Relaxed structures: TiSi5C6

The amount of P in TiSi5C6 was varied, by putting it in place of one Si atom (site 1 of 5) in cells of 36 and 12 atoms. In each cell the atoms and the lattice relaxed.

P substituting for Si (site 1 of 5) in TiSi5C6 (P3m1), 6.67% P, spin-polarized, relaxed in PBEsol (VASP):
{"group": "P31m", "cell": {"a": 5.372, "c": 15.444}, "sites": [["C", "1a", 0, 0, 0.0359], ["C", "1a", 0, 0, 0.386], ["C", "1a", 0, 0, 0.7144], ["C", "2b", "1/3", "2/3", 0.0335], ["C", "2b", "1/3", "2/3", 0.3868], ["C", "2b", "1/3", "2/3", 0.7105], ["C", "3c", 0, 0.3208, 0.8721], ["C", "3c", 0, 0.3318, 0.548], ["C", "3c", 0, 0.3339, 0.1965], ["P", "1a", 0, 0, 0.8326], ["Si", "1a", 0, 0, 0.1621], ["Si", "1a", 0, 0, 0.5047], ["Si", "2b", "1/3", "2/3", 0.1612], ["Si", "2b", "1/3", "2/3", 0.5055], ["Si", "2b", "1/3", "2/3", 0.8319], ["Si", "3c", 0, 0.3309, 0.9989], ["Si", "3c", 0, 0.3352, 0.6693], ["Ti", "3c", 0, 0.3339, 0.3336]]}

P substituting for Si (site 1 of 5) in TiSi5C6 (P3m1), 20% P, relaxed in PBEsol (VASP):
12
Lattice="1.555 -2.6933 0 -3.1099 0 0 0 0 -15.3108" pbc="T T T"
Si 0 0 -15.272
C 0 0 -13.302
P 0 -1.796 -12.738
C 0 -1.796 -10.946
Si 0 0 -10.287
C 0 0 -8.422
Si 0 -1.796 -7.753
C 0 -1.796 -5.926
Ti 0 0 -5.112
C 0 0 -2.99
Si 0 -1.796 -2.458
C 0 -1.796 -0.485
